Relaxed structures: SrGa2Al

Films of SrGa2Al were cut with (001), (010) or (110) faces. Each has the bulk's composition, and bare surfaces. Indices refer to the conventional cell of the ordered crystal (Pnma). The in-plane lattice was held at the bulk's, and all atoms relaxed.

SrGa2Al (Pnma), relaxed in r2SCAN+D3(BJ):
{"group": "Pnma", "cell": {"a": 7.539, "b": 4.158, "c": 11.437}, "sites": [["Al", "4c", 0.134, 0.25, 0.5608], ["Ga", "4c", 0.0408, 0.25, 0.3422], ["Ga", "4c", 0.2016, 0.25, 0.148], ["Sr", "4c", 0.127, 0.25, 0.8637]]}

The (001) surface of SrGa2Al (Pnma), 11.4 Å film, relaxed in r2SCAN+D3(BJ):
16
Lattice="7.5389 0 0 0 4.1592 0 0 0 23.0537" pbc="T T F"
Al 2.855 3.119 6.775
Sr 6.619 3.119 7.342
Ga 1.524 1.04 7.436
Ga 4.146 1.04 7.473
Ga 0.284 1.04 9.72
Ga 5.266 1.04 9.768
Sr 2.789 3.119 10.072
Al 6.54 3.119 10.807
Al 0.999 1.04 12.247
Sr 4.75 1.04 12.982
Ga 2.273 3.119 13.286
Ga 7.255 3.119 13.334
Ga 3.392 3.119 15.58
Ga 6.015 3.119 15.618
Sr 0.92 1.04 15.712
Al 4.684 1.04 16.279

The (010) surface of SrGa2Al (Pnma), 10.4 Å film, relaxed in r2SCAN:
40
Lattice="11.4998 0 0 0 7.5859 0 0 0 21.3048" pbc="T T F"
Ga 7.505 2.2 6.397
Sr 4.244 2.796 6.394
Ga 9.697 3.526 6.377
Ga 9.744 5.993 6.397
Sr 1.506 6.589 6.394
Ga 7.553 7.319 6.377
Al 0.673 2.896 6.521
Al 5.077 6.689 6.521
Ga 3.902 0.346 8.543
Sr 9.922 0.94 8.482
Ga 1.689 1.531 8.499
Ga 1.848 4.139 8.543
Sr 7.327 4.733 8.482
Ga 4.06 5.324 8.499
Al 6.448 0.922 8.566
Al 10.802 4.715 8.566
Ga 7.453 2.248 10.652
Al 0.711 2.849 10.652
Sr 4.167 2.832 10.652
Ga 9.683 3.467 10.652
Ga 9.797 6.041 10.652
Sr 1.583 6.625 10.652
Al 5.039 6.642 10.652
Ga 7.567 7.26 10.652
Al 6.448 0.922 12.739
Al 10.802 4.715 12.739
Ga 3.902 0.346 12.762
Sr 9.922 0.94 12.823
Ga 1.689 1.531 12.806
Ga 1.848 4.139 12.762
Sr 7.327 4.733 12.823
Ga 4.06 5.324 12.806
Al 0.673 2.896 14.784
Al 5.077 6.689 14.784
Ga 7.505 2.2 14.908
Sr 4.244 2.796 14.91
Ga 9.697 3.526 14.928
Ga 9.744 5.993 14.908
Sr 1.506 6.589 14.91
Ga 7.553 7.319 14.928

The (010) surface of SrGa2Al (Pnma), 10.4 Å film, relaxed in PBEsol:
40
Lattice="11.4334 0 0 0 7.5222 0 0 0 21.3048" pbc="T T F"
Ga 7.43 2.2 6.421
Sr 4.2 2.758 6.441
Ga 9.627 3.488 6.4
Ga 9.72 5.961 6.421
Sr 1.516 6.519 6.441
Ga 7.523 7.249 6.4
Al 0.675 2.884 6.522
Al 5.041 6.646 6.522
Sr 9.859 0.946 8.499
Ga 1.651 1.498 8.514
Sr 7.291 4.707 8.499
Ga 4.066 5.259 8.514
Ga 3.865 0.338 8.565
Al 6.402 0.918 8.578
Ga 1.852 4.099 8.565
Al 10.748 4.679 8.578
Ga 7.386 2.253 10.652
Al 0.693 2.81 10.652
Sr 4.139 2.798 10.652
Ga 9.608 3.441 10.652
Ga 9.765 6.014 10.652
Sr 1.578 6.559 10.652
Al 5.023 6.571 10.652
Ga 7.542 7.202 10.652
Ga 3.865 0.338 12.739
Al 6.402 0.918 12.727
Ga 1.852 4.099 12.739
Al 10.748 4.679 12.727
Sr 9.859 0.946 12.806
Ga 1.651 1.498 12.791
Sr 7.291 4.707 12.806
Ga 4.066 5.259 12.791
Al 0.675 2.884 14.783
Al 5.041 6.646 14.783
Ga 7.43 2.2 14.884
Sr 4.2 2.758 14.864
Ga 9.627 3.488 14.905
Ga 9.72 5.961 14.884
Sr 1.516 6.519 14.864
Ga 7.523 7.249 14.905

The (010) surface of SrGa2Al (Pnma), 10.4 Å film, relaxed in r2SCAN+D3(BJ):
40
Lattice="11.4367 0 0 0 7.5389 0 0 0 21.3048" pbc="T T F"
Ga 7.461 2.193 6.408
Sr 4.219 2.78 6.401
Ga 9.645 3.501 6.389
Ga 9.694 5.963 6.408
Sr 1.5 6.55 6.401
Ga 7.51 7.271 6.389
Al 0.674 2.872 6.533
Al 5.045 6.642 6.533
Sr 9.869 0.934 8.497
Ga 1.677 1.515 8.511
Sr 7.286 4.704 8.497
Ga 4.041 5.285 8.511
Ga 3.881 0.344 8.554
Al 6.413 0.924 8.573
Ga 1.838 4.114 8.554
Al 10.742 4.694 8.573
Ga 7.41 2.24 10.652
Al 0.707 2.823 10.652
Sr 4.147 2.815 10.652
Ga 9.63 3.445 10.652
Ga 9.745 6.009 10.652
Sr 1.571 6.584 10.652
Al 5.011 6.593 10.652
Ga 7.525 7.214 10.652
Al 6.413 0.924 12.732
Al 10.742 4.694 12.732
Ga 3.881 0.344 12.751
Sr 9.869 0.934 12.808
Ga 1.677 1.515 12.794
Ga 1.838 4.114 12.751
Sr 7.286 4.704 12.808
Ga 4.041 5.285 12.794
Al 0.674 2.872 14.771
Al 5.045 6.642 14.771
Ga 7.461 2.193 14.897
Sr 4.219 2.78 14.904
Ga 9.645 3.501 14.916
Ga 9.694 5.963 14.897
Sr 1.5 6.55 14.904
Ga 7.51 7.271 14.916

The (110) surface of SrGa2Al (Pnma), 9.1 Å film, relaxed in r2SCAN:
40
Lattice="8.6632 0 0 0 11.4998 0 0 0 21.7117" pbc="T T F"
Ga 6.255 7.373 6.556
Sr 5.756 4.176 6.787
Al 5.743 0.582 7.036
Ga 5.145 9.607 7.016
Ga 0.305 3.926 7.56
Sr 8.366 9.903 7.582
Al 8.314 6.386 7.725
Ga 7.913 1.706 7.829
Ga 2.913 9.821 8.109
Sr 2.423 1.586 8.503
Al 2.273 5.057 8.661
Ga 1.81 7.59 8.8
Ga 5.606 1.892 9.259
Sr 4.934 7.329 9.47
Al 4.992 10.833 9.511
Ga 4.456 4.084 9.756
Ga 8.179 7.473 10.089
Al 7.748 0.726 10.367
Sr 7.652 4.222 10.564
Ga 7.143 9.692 10.623
Ga 2.25 3.942 11.088
Sr 1.741 9.972 11.148
Al 1.645 6.476 11.345
Ga 1.214 1.723 11.623
Ga 4.937 9.833 11.956
Sr 4.459 1.579 12.242
Al 4.401 5.083 12.2
Ga 3.787 7.642 12.453
Ga 7.583 1.84 12.912
Al 7.12 10.807 13.051
Sr 6.97 7.336 13.209
Ga 6.48 4.072 13.603
Ga 1.481 7.455 13.883
Al 1.079 0.636 13.987
Sr 1.027 4.153 14.13
Ga 0.424 9.676 14.152
Ga 4.248 3.857 14.696
Al 3.65 6.331 14.675
Sr 3.637 9.926 14.925
Ga 3.139 1.623 15.156

The (110) surface of SrGa2Al (Pnma), 9.1 Å film, relaxed in PBEsol:
40
Lattice="8.5903 0 0 0 11.4334 0 0 0 21.7117" pbc="T T F"
Ga 6.179 7.313 6.599
Sr 5.715 4.138 6.828
Al 5.654 0.591 7.038
Ga 5.085 9.543 7.046
Ga 0.31 3.883 7.577
Sr 8.261 9.844 7.633
Al 8.242 6.335 7.744
Ga 7.859 1.664 7.834
Ga 2.857 9.797 8.128
Sr 2.416 1.588 8.522
Al 2.274 5.041 8.653
Ga 1.787 7.567 8.808
Ga 5.576 1.897 9.274
Sr 4.882 7.3 9.492
Al 4.93 10.786 9.528
Ga 4.446 4.084 9.754
Ga 8.083 7.406 10.106
Al 7.69 0.712 10.375
Sr 7.602 4.196 10.561
Ga 7.07 9.623 10.636
Ga 2.244 3.907 11.076
Sr 1.712 9.912 11.151
Al 1.624 6.429 11.337
Ga 1.231 1.689 11.606
Ga 4.868 9.801 11.958
Sr 4.432 1.583 12.22
Al 4.384 5.069 12.184
Ga 3.738 7.613 12.438
Ga 7.528 1.85 12.903
Al 7.04 10.757 13.058
Sr 6.898 7.305 13.19
Ga 6.457 4.081 13.583
Ga 1.456 7.381 13.877
Al 1.073 0.618 13.967
Sr 1.053 4.127 14.079
Ga 0.414 9.6 14.135
Ga 4.229 3.826 14.666
Al 3.66 6.307 14.673
Sr 3.599 9.855 14.883
Ga 3.135 1.597 15.113

The (110) surface of SrGa2Al (Pnma), 9.1 Å film, relaxed in r2SCAN+D3(BJ):
40
Lattice="8.6101 0 0 0 11.4367 0 0 0 21.7117" pbc="T T F"
Ga 6.202 7.331 6.553
Sr 5.697 4.147 6.784
Al 5.694 0.585 7.035
Ga 5.101 9.556 7.017
Ga 0.303 3.905 7.557
Sr 8.311 9.85 7.586
Al 8.253 6.354 7.732
Ga 7.862 1.694 7.831
Ga 2.888 9.768 8.125
Sr 2.407 1.575 8.51
Al 2.265 5.029 8.66
Ga 1.797 7.549 8.806
Ga 5.574 1.883 9.264
Sr 4.907 7.289 9.474
Al 4.96 10.773 9.515
Ga 4.433 4.064 9.758
Ga 8.127 7.428 10.096
Al 7.704 0.721 10.364
Sr 7.608 4.2 10.559
Ga 7.1 9.638 10.627
Ga 2.236 3.92 11.085
Sr 1.728 9.918 11.152
Al 1.632 6.44 11.348
Ga 1.209 1.71 11.616
Ga 4.902 9.782 11.954
Sr 4.428 1.571 12.238
Al 4.376 5.054 12.197
Ga 3.762 7.601 12.448
Ga 7.539 1.831 12.905
Al 7.071 10.747 13.052
Sr 6.928 7.293 13.202
Ga 6.448 4.049 13.586
Ga 1.473 7.412 13.881
Al 1.082 0.636 13.98
Sr 1.025 4.131 14.126
Ga 0.423 9.623 14.154
Ga 4.234 3.837 14.694
Al 3.642 6.303 14.677
Sr 3.638 9.866 14.927
Ga 3.134 1.613 15.159
